Relaxed structures: Cu3AgAl3

The Cu and Ag atoms of Cu3AgAl3 were arranged in different patterns on the sites that they share. All patterns used one cell of 14 atoms with 8 of these sites, and the atoms and the lattice relaxed.

Cu3AgAl3 (P1), P1 order with 50% unlike pairs, relaxed in r2SCAN:
14
Lattice="0.0223 -4.0415 -4.3205 3.5478 -2.1041 4.3824 -3.5947 -2.1063 4.4208" pbc="T T T"
Al 1.1 -5.223 0.231
Al -1.524 -4.498 0.16
Al 0.46 -2.523 0.189
Cu -0.012 -4.076 2.258
Al 2.036 -2.476 2.301
Al 0.448 -6.649 2.431
Ag -2.088 -5.861 2.423
Cu 2.489 -5.078 2.359
Al -2.482 -3.203 2.41
Cu -0.481 -1.55 2.442
Cu -0.024 -8.202 4.499
Cu -1.093 -3.059 4.539
Ag 1.472 -3.839 4.564
Cu -0.493 -5.676 4.683

Cu3AgAl3 (P1), P1 order with 50% unlike pairs, relaxed in PBEsol:
14
Lattice="0.0155 -4.0311 -4.2924 3.5361 -2.1008 4.3613 -3.5994 -2.1204 4.4045" pbc="T T T"
Al 1.101 -5.205 0.234
Al -1.536 -4.515 0.169
Al 0.438 -2.51 0.187
Cu -0.024 -4.077 2.259
Al 2.024 -2.49 2.293
Al 0.414 -6.637 2.424
Ag -2.107 -5.861 2.423
Cu 2.471 -5.085 2.355
Al -2.475 -3.199 2.402
Cu -0.476 -1.549 2.43
Cu -0.048 -8.203 4.496
Ag 1.453 -3.835 4.547
Cu -1.105 -3.079 4.523
Cu -0.5 -5.675 4.666

Cu3AgAl3 (R3), relaxed in r2SCAN:
{"group": "R3", "cell": {"a": 7.116, "c": 6.572}, "sites": [["Ag", "3a", 0, 0, 0.9841], ["Al", "9b", 0.1409, 0.7182, 0.9948], ["Cu", "9b", 0.0425, 0.2349, 0.642]]}

Cu3AgAl3 (R3), relaxed in PBEsol:
{"group": "R3", "cell": {"a": 7.105, "c": 6.541}, "sites": [["Ag", "3a", 0, 0, 0.9833], ["Al", "9b", 0.1422, 0.7207, 0.9934], ["Cu", "9b", 0.0432, 0.2344, 0.6416]]}

Cu3AgAl3 (P1), P1 order with 42% unlike pairs, relaxed in r2SCAN:
14
Lattice="0.0047 -4.1823 -4.3091 3.554 -1.9745 4.3367 -3.584 -2.0095 4.4305" pbc="T T T"
Cu 0.018 -4.176 -4.248
Al 0.408 -2.559 0.138
Al 1.031 -5.224 0.156
Al -1.563 -4.546 0.198
Cu -0.028 -4.029 2.212
Al 1.983 -2.286 2.292
Al 0.384 -6.61 2.357
Cu -2.165 -5.802 2.382
Cu 2.472 -5.056 2.358
Al -2.452 -3.188 2.439
Cu -0.475 -1.439 2.403
Ag 1.482 -3.664 4.517
Ag -0.563 -5.513 4.584
Cu -1.133 -2.841 4.584

Cu3AgAl3 (P1), P1 order with 42% unlike pairs, relaxed in PBEsol:
14
Lattice="-0.0012 -4.1749 -4.2791 3.5455 -1.9744 4.3146 -3.585 -2.0217 4.41" pbc="T T T"
Cu 0.009 -4.169 -4.213
Al 0.392 -2.55 0.135
Al 1.039 -5.21 0.164
Al -1.569 -4.563 0.203
Cu -0.036 -4.03 2.215
Al 1.976 -2.307 2.282
Al 0.352 -6.601 2.351
Cu -2.18 -5.806 2.38
Cu 2.456 -5.064 2.352
Al -2.441 -3.182 2.426
Cu -0.467 -1.439 2.387
Ag 1.465 -3.66 4.499
Ag -0.564 -5.517 4.57
Cu -1.139 -2.861 4.562
